Relaxed structures: SnGeSe2

In SnGeSe2, a fraction x of the Se atoms was replaced by Te. Every composition used one cell of 8 atoms with 4 of these sites, and the atoms and the lattice relaxed.

SnGeSe2 (Pmn21), relaxed in rev-vdW-DF2 (VASP):
{"group": "Pmn2_1", "cell": {"a": 4.03, "b": 11.269, "c": 4.462}, "sites": [["Ge", "2a", 0, 0.1231, 0.3777], ["Se", "2a", 0, 0.3919, 0.026], ["Se", "2a", 0, 0.8989, 0.5005], ["Sn", "2a", 0, 0.638, 0.0958]]}
